Relaxed structures: SrAgOF

Hydrostatic pressure was applied to SrAgOF. The atoms and the lattice relaxed at each pressure.

SrAgOF (P4/nmm), at 2 GPa, relaxed in PBE (VASP):
{"group": "P4/nmm", "origin": 2, "cell": {"a": 3.801, "c": 8.641}, "sites": [["Ag", "2b", 0.25, 0.75, 0.5], ["F", "2a", 0.25, 0.75, 0], ["O", "2c", 0.25, 0.25, 0.3073], ["Sr", "2c", 0.25, 0.25, 0.8239]]}

SrAgOF (P4/nmm), at 4 GPa, relaxed in PBE (VASP):
{"group": "P4/nmm", "origin": 2, "cell": {"a": 3.773, "c": 8.563}, "sites": [["Ag", "2b", 0.25, 0.75, 0.5], ["F", "2a", 0.25, 0.75, 0], ["O", "2c", 0.25, 0.25, 0.3061], ["Sr", "2c", 0.25, 0.25, 0.823]]}

SrAgOF (P4/nmm), at 8 GPa, relaxed in PBE (VASP):
{"group": "P4/nmm", "origin": 2, "cell": {"a": 3.726, "c": 8.425}, "sites": [["Ag", "2b", 0.25, 0.75, 0.5], ["F", "2a", 0.25, 0.75, 0], ["O", "2c", 0.25, 0.25, 0.304], ["Sr", "2c", 0.25, 0.25, 0.8214]]}
